Tetragonal Cd2SnCuO4 from first principles

This crystal was modelled from Cd2SnZnO4 (P4mm; itself made from SnO by substitution) by replacing Zn by Cu.

How was it computed?
The geometry is from PBE (VASP, 520 eV cutoff) under symmetry constraints. Values from LDA+U (our DFT code; an effective U of 7 eV on Cu d and 7.5 eV on Zn d (orthogonalised atomic orbitals)), the machine-learned potential MACE-MPA-0 and r2SCAN+D3(BJ) (our DFT code) follow a separate relaxation.

Computing times, on virtual CPUs of a shared Intel Xeon (Granite Rapids) server
Method | k-points | One run
PBE (VASP) | 9×9×5 | not given
LDA+U (our DFT code) | 9×9×5 | 1.7 min on 1 CPU
r2SCAN+D3(BJ) (our DFT code) | 9×9×5 | 54 s on 1 CPU
MACE-MPA-0 | n/a | under 1 s on 1 CPU
One run is the wall time to compute the 8-atom cell from scratch, at fixed geometry with those k-points, plus any analysis of its bands, orbitals and charges, which differs between methods.

A machine-learned potential finds that this structure, once disturbed, distorts and gains at least 120 meV per atom. The density of states is a broadened average over interpolated bands, and can be 20% or more from the value at the Fermi level itself.

What does the calculation predict?
Property | Method and value
Formation energy (eV/atom) | PBE gives −0.806, MACE-MPA-0 gives −0.957, r2SCAN+D3(BJ) gives −0.983
Volume per atom (Å³) | PBE gives 14.86, LDA+U gives 13.23, MACE-MPA-0 gives 13.87, r2SCAN+D3(BJ) gives 13.71
Density of states at E_F (states/eV per atom) | PBE gives 0.15, LDA+U gives 0.17, r2SCAN+D3(BJ) gives 0.12
Highest phonon at Γ (cm⁻¹) | MACE-MPA-0 gives 499

It has no band gap in PBE, and the states at the Fermi level are mainly Cu d and O p.

What is known of its stability?
At 0 K, PBE in our DFT code finds it unstable, with imaginary vibration at the zone centre (down to 54i cm⁻¹).

Where are the atoms?
The crystal is tetragonal (P4mm). Its primitive cell in POSCAR format:
Cd2SnCuO4
1.0
3.9112 0 0
0 3.9112 0
0 0 7.7691
O Cu Cd Sn
4 1 2 1
Direct
0.5 0 0.9782
0 0.5 0.9782
0.5 0 0.5649
0 0.5 0.5649
0 0 0.589
0.5 0.5 0.4039
0.5 0.5 0.821
0 0 0.0999